Relaxed structures: GeSb2Se4

One point defect at a time was put into GeSb2Se4: Se-on-Ge antisite; Ge-on-Se antisite (next to 3 Ge); O interstitial. The perfect cell has 28 atoms. Its lattice was held, and the atoms relaxed.

A neutral Se-on-Ge antisite in GeSb2Se4 (R3m), 28-atom cell, relaxed in rev-vdW-DF2 (VASP):
{"group": "R3m", "cell": {"a": 8.044, "c": 38.973}, "sites": [["Ge", "9b", 0.1682, 0.3364, 0.7614], ["Sb", "3a", 0, 0, 0.0023], ["Sb", "3a", 0, 0, 0.5708], ["Sb", "9b", 0.0006, 0.5003, 0.0013], ["Sb", "9b", 0.1669, 0.3339, 0.9048], ["Se", "3a", 0, 0, 0.1295], ["Se", "3a", 0, 0, 0.2874], ["Se", "3a", 0, 0, 0.4549], ["Se", "3a", 0, 0, 0.709], ["Se", "3a", 0, 0, 0.8655], ["Se", "9b", 0.0005, 0.5002, 0.2876], ["Se", "9b", 0.0015, 0.5008, 0.8643], ["Se", "9b", 0.1684, 0.3367, 0.043], ["Se", "9b", 0.1854, 0.3708, 0.4644]]}

A neutral Ge-on-Se antisite (next to 3 Ge) in GeSb2Se4 (R3m), 28-atom cell, relaxed in rev-vdW-DF2 (VASP):
{"group": "R3m", "cell": {"a": 8.044, "c": 38.973}, "sites": [["Ge", "3a", 0, 0, 0.6343], ["Ge", "3a", 0, 0, 0.9298], ["Ge", "9b", 0.169, 0.338, 0.2686], ["Sb", "3a", 0, 0, 0.068], ["Sb", "3a", 0, 0, 0.4985], ["Sb", "9b", 0.1671, 0.3341, 0.4051], ["Sb", "9b", 0.1672, 0.3344, 0.8369], ["Se", "3a", 0, 0, 0.213], ["Se", "3a", 0, 0, 0.3652], ["Se", "3a", 0, 0, 0.7887], ["Se", "9b", 0.0022, 0.5011, 0.7867], ["Se", "9b", 0.0025, 0.5013, 0.2098], ["Se", "9b", 0.0057, 0.5029, 0.3628], ["Se", "9b", 0.1691, 0.3381, 0.9642]]}

A neutral O interstitial in GeSb2Se4 (R3m), 28-atom cell, relaxed in rev-vdW-DF2 (VASP):
29
Lattice="-4.0219 6.9661 0 -4.0219 -6.9661 0 0 4.6441 12.9909" pbc="T T T"
Se -4.022 -2.332 1.792
Se -6.026 1.126 1.806
Se -2.018 1.126 1.806
Se -4.022 4.585 1.835
Sb -4.022 -4.635 3.693
Sb -6.022 -1.182 3.744
Sb -2.022 -1.182 3.744
Sb -4.022 2.293 3.785
Se -4.022 7.008 5.233
Se -4.022 -0.045 5.342
Se -6.052 3.459 5.305
Se -1.992 3.459 5.305
O -4.022 3.306 7.704
Se -4.022 5.112 7.76
Se -4.022 -2.397 7.922
Se -6.066 0.997 7.977
Se -1.978 0.997 7.977
Ge -4.022 2.146 9.186
Ge -6.088 5.759 9.282
Ge -1.956 5.759 9.282
Ge -4.022 9.205 9.254
Se -6.028 3.428 11.343
Se -2.016 3.428 11.343
Se -4.022 -0.081 11.375
Se -4.022 6.927 11.35
Sb -4.022 4.596 12.94
Sb -6.028 8.079 12.97
Sb -2.016 8.079 12.97
Sb -4.022 11.543 12.977
